Relaxed structures: In3Ga3Al4P6Sb4

In In3Ga3Al4P6Sb4, every Sb atom was replaced by As or Bi. Each began in the structure of In3Ga3Al4P6Sb4, and the atoms and the lattice relaxed within its symmetry.

In3Ga3Al4P6As4 (Cm), relaxed in PBEsol (VASP):
{"group": "Cm", "cell": {"a": 32.759, "b": 4.008, "c": 6.945, "beta": 93.95}, "sites": [["Al", "2a", 0.0986, 0.5, 0.199], ["Al", "2a", 0.0997, 0, 0.6998], ["Al", "2a", 0.3988, 0.5, 0.2957], ["Al", "2a", 0.3999, 0, 0.8062], ["As", "2a", 0.0731, 0, 0.0234], ["As", "2a", 0.0755, 0.5, 0.5259], ["As", "2a", 0.1737, 0.5, 0.2357], ["As", "2a", 0.1745, 0, 0.7102], ["Ga", "2a", 0.2015, 0, 0.3955], ["Ga", "2a", 0.3024, 0, 0.1043], ["Ga", "2a", 0.4972, 0.5, 0.9993], ["In", "2a", 0.2038, 0.5, 0.9034], ["In", "2a", 0.3022, 0.5, 0.5975], ["In", "2a", 0.4958, 0, 0.5005], ["P", "2a", 0.274, 0, 0.4094], ["P", "2a", 0.2807, 0.5, 0.9412], ["P", "2a", 0.375, 0, 0.128], ["P", "2a", 0.3804, 0.5, 0.6267], ["P", "2a", 0.4707, 0.5, 0.3065], ["P", "2a", 0.4725, 0, 0.8418]]}

In3Ga3Al4P6Bi4 (Cm), relaxed in PBEsol (VASP):
{"group": "Cm", "cell": {"a": 34.54, "b": 4.186, "c": 7.213, "beta": 94.04}, "sites": [["Al", "2a", 0.1033, 0.5, 0.1967], ["Al", "2a", 0.1041, 0, 0.7039], ["Al", "2a", 0.3999, 0.5, 0.2967], ["Al", "2a", 0.4021, 0, 0.8064], ["Bi", "2a", 0.3208, 0.5, 0.2848], ["Bi", "2a", 0.323, 0, 0.7635], ["Bi", "2a", 0.4304, 0, 0.4761], ["Bi", "2a", 0.4349, 0.5, 0.9804], ["Ga", "2a", 0.0152, 0, 0.0048], ["Ga", "2a", 0.1931, 0.5, 0.8953], ["Ga", "2a", 0.2869, 0.5, 0.6037], ["In", "2a", 0.0139, 0.5, 0.5036], ["In", "2a", 0.1947, 0, 0.4016], ["In", "2a", 0.2838, 0, 0.0877], ["P", "2a", 0.0344, 0.5, 0.1629], ["P", "2a", 0.0355, 0, 0.6924], ["P", "2a", 0.1202, 0, 0.374], ["P", "2a", 0.124, 0.5, 0.8712], ["P", "2a", 0.2114, 0, 0.0553], ["P", "2a", 0.2185, 0.5, 0.589]]}

In3Ga3Al4P6As4 (Cm), held on the lattice of In3Ga3Al4P6Sb4, relaxed in r2SCAN (VASP):
{"group": "Cm", "cell": {"a": 34.062, "b": 4.145, "c": 7.192, "beta": 93.9}, "sites": [["Al", "2a", 0.0996, 0.5, 0.1952], ["Al", "2a", 0.1009, 0, 0.7038], ["Al", "2a", 0.4002, 0.5, 0.3009], ["Al", "2a", 0.401, 0, 0.8002], ["As", "2a", 0.3256, 0.5, 0.2889], ["As", "2a", 0.3261, 0, 0.7648], ["As", "2a", 0.4241, 0, 0.4744], ["As", "2a", 0.4266, 0.5, 0.976], ["Ga", "2a", 0.0031, 0, 0.999], ["Ga", "2a", 0.1976, 0.5, 0.8955], ["Ga", "2a", 0.2987, 0.5, 0.6032], ["In", "2a", 0.0036, 0.5, 0.5009], ["In", "2a", 0.198, 0, 0.4021], ["In", "2a", 0.2967, 0, 0.0971], ["P", "2a", 0.0277, 0.5, 0.1601], ["P", "2a", 0.0295, 0, 0.692], ["P", "2a", 0.1201, 0, 0.3738], ["P", "2a", 0.1249, 0.5, 0.8727], ["P", "2a", 0.22, 0, 0.0593], ["P", "2a", 0.226, 0.5, 0.5899]]}

In3Ga3Al4P6As4 (Cm), held on the lattice of In3Ga3Al4P6Sb4, relaxed in PBEsol (VASP):
{"group": "Cm", "cell": {"a": 33.954, "b": 4.129, "c": 7.177, "beta": 93.92}, "sites": [["Al", "2a", 0.0998, 0.5, 0.1951], ["Al", "2a", 0.101, 0, 0.7039], ["Al", "2a", 0.4002, 0.5, 0.3004], ["Al", "2a", 0.401, 0, 0.8004], ["As", "2a", 0.3254, 0.5, 0.2888], ["As", "2a", 0.3259, 0, 0.7646], ["As", "2a", 0.4243, 0, 0.4745], ["As", "2a", 0.4268, 0.5, 0.9762], ["Ga", "2a", 0.0032, 0, 0.9995], ["Ga", "2a", 0.1976, 0.5, 0.8956], ["Ga", "2a", 0.2984, 0.5, 0.6032], ["In", "2a", 0.0038, 0.5, 0.5007], ["In", "2a", 0.198, 0, 0.4019], ["In", "2a", 0.2964, 0, 0.0967], ["P", "2a", 0.0277, 0.5, 0.1602], ["P", "2a", 0.0294, 0, 0.6921], ["P", "2a", 0.1202, 0, 0.3739], ["P", "2a", 0.125, 0.5, 0.8729], ["P", "2a", 0.2199, 0, 0.0594], ["P", "2a", 0.2258, 0.5, 0.5898]]}
